Relaxed structures: TiV2Mo

In TiV2Mo, every V atom was replaced by Nb or Ta. Each began in the structure of TiV2Mo, and the atoms and the lattice relaxed within its symmetry.

TiV2Mo (F-43m), relaxed in LDA (Quantum ESPRESSO):
{"group": "F-43m", "cell": {"a": 6.038}, "sites": [["Mo", "4d", 0.25, 0.25, 0.75], ["Ti", "4a", 0, 0, 0], ["V", "4b", 0, 0, 0.5], ["V", "4c", 0.25, 0.25, 0.25]]}

TiV2Mo (F-43m), relaxed in rSCAN (VASP):
{"group": "F-43m", "cell": {"a": 6.149}, "sites": [["Mo", "4d", 0.25, 0.25, 0.75], ["Ti", "4a", 0, 0, 0], ["V", "4b", 0, 0, 0.5], ["V", "4c", 0.25, 0.25, 0.25]]}

TiV2Mo (F-43m), relaxed in MS0 (VASP):
{"group": "F-43m", "cell": {"a": 6.153}, "sites": [["Mo", "4d", 0.25, 0.25, 0.75], ["Ti", "4a", 0, 0, 0], ["V", "4b", 0, 0, 0.5], ["V", "4c", 0.25, 0.25, 0.25]]}

TiNb2Mo (F-43m), relaxed in rSCAN (VASP):
{"group": "F-43m", "cell": {"a": 6.458}, "sites": [["Mo", "4d", 0.25, 0.25, 0.75], ["Nb", "4b", 0, 0, 0.5], ["Nb", "4c", 0.25, 0.25, 0.25], ["Ti", "4a", 0, 0, 0]]}

TiNb2Mo (F-43m), relaxed in MS0 (VASP):
{"group": "F-43m", "cell": {"a": 6.451}, "sites": [["Mo", "4d", 0.25, 0.25, 0.75], ["Nb", "4b", 0, 0, 0.5], ["Nb", "4c", 0.25, 0.25, 0.25], ["Ti", "4a", 0, 0, 0]]}

TiNb2Mo (F-43m), relaxed in HSE06 (our DFT code):
{"group": "F-43m", "cell": {"a": 6.446}, "sites": [["Mo", "4d", 0.25, 0.25, 0.75], ["Nb", "4b", 0, 0, 0.5], ["Nb", "4c", 0.25, 0.25, 0.25], ["Ti", "4a", 0, 0, 0]]}

TiTa2Mo (F-43m), relaxed in LDA (Quantum ESPRESSO):
{"group": "F-43m", "cell": {"a": 6.363}, "sites": [["Mo", "4d", 0.25, 0.25, 0.75], ["Ta", "4b", 0, 0, 0.5], ["Ta", "4c", 0.25, 0.25, 0.25], ["Ti", "4a", 0, 0, 0]]}

TiTa2Mo (F-43m), relaxed in rSCAN (VASP):
{"group": "F-43m", "cell": {"a": 6.472}, "sites": [["Mo", "4d", 0.25, 0.25, 0.75], ["Ta", "4b", 0, 0, 0.5], ["Ta", "4c", 0.25, 0.25, 0.25], ["Ti", "4a", 0, 0, 0]]}

TiTa2Mo (F-43m), relaxed in MS0 (VASP):
{"group": "F-43m", "cell": {"a": 6.437}, "sites": [["Mo", "4d", 0.25, 0.25, 0.75], ["Ta", "4b", 0, 0, 0.5], ["Ta", "4c", 0.25, 0.25, 0.25], ["Ti", "4a", 0, 0, 0]]}

TiTa2Mo (F-43m), relaxed in HSE06 (our DFT code):
{"group": "F-43m", "cell": {"a": 6.465}, "sites": [["Mo", "4d", 0.25, 0.25, 0.75], ["Ta", "4b", 0, 0, 0.5], ["Ta", "4c", 0.25, 0.25, 0.25], ["Ti", "4a", 0, 0, 0]]}

TiTa2Mo (F-43m), held on the lattice of TiV2Mo, relaxed in r2SCAN (our DFT code):
{"group": "F-43m", "cell": {"a": 6.153}, "sites": [["Mo", "4d", 0.25, 0.25, 0.75], ["Ta", "4b", 0, 0, 0.5], ["Ta", "4c", 0.25, 0.25, 0.25], ["Ti", "4a", 0, 0, 0]]}

TiTa2Mo (F-43m), held on the lattice of TiV2Mo, relaxed in PBEsol (our DFT code):
{"group": "F-43m", "cell": {"a": 6.1}, "sites": [["Mo", "4d", 0.25, 0.25, 0.75], ["Ta", "4b", 0, 0, 0.5], ["Ta", "4c", 0.25, 0.25, 0.25], ["Ti", "4a", 0, 0, 0]]}

TiTa2Mo (F-43m), held on the lattice of TiV2Mo, relaxed in LDA (Quantum ESPRESSO):
{"group": "F-43m", "cell": {"a": 6.038}, "sites": [["Mo", "4d", 0.25, 0.25, 0.75], ["Ta", "4b", 0, 0, 0.5], ["Ta", "4c", 0.25, 0.25, 0.25], ["Ti", "4a", 0, 0, 0]]}

TiTa2Mo (F-43m), held on the lattice of TiV2Mo, relaxed in rSCAN (VASP):
{"group": "F-43m", "cell": {"a": 6.149}, "sites": [["Mo", "4d", 0.25, 0.25, 0.75], ["Ta", "4b", 0, 0, 0.5], ["Ta", "4c", 0.25, 0.25, 0.25], ["Ti", "4a", 0, 0, 0]]}

TiTa2Mo (F-43m), held on the lattice of TiV2Mo, relaxed in MS0 (VASP):
{"group": "F-43m", "cell": {"a": 6.153}, "sites": [["Mo", "4d", 0.25, 0.25, 0.75], ["Ta", "4b", 0, 0, 0.5], ["Ta", "4c", 0.25, 0.25, 0.25], ["Ti", "4a", 0, 0, 0]]}

TiTa2Mo (F-43m), held on the lattice of TiV2Mo, relaxed in HSE06 (our DFT code):
{"group": "F-43m", "cell": {"a": 6.127}, "sites": [["Mo", "4d", 0.25, 0.25, 0.75], ["Ta", "4b", 0, 0, 0.5], ["Ta", "4c", 0.25, 0.25, 0.25], ["Ti", "4a", 0, 0, 0]]}
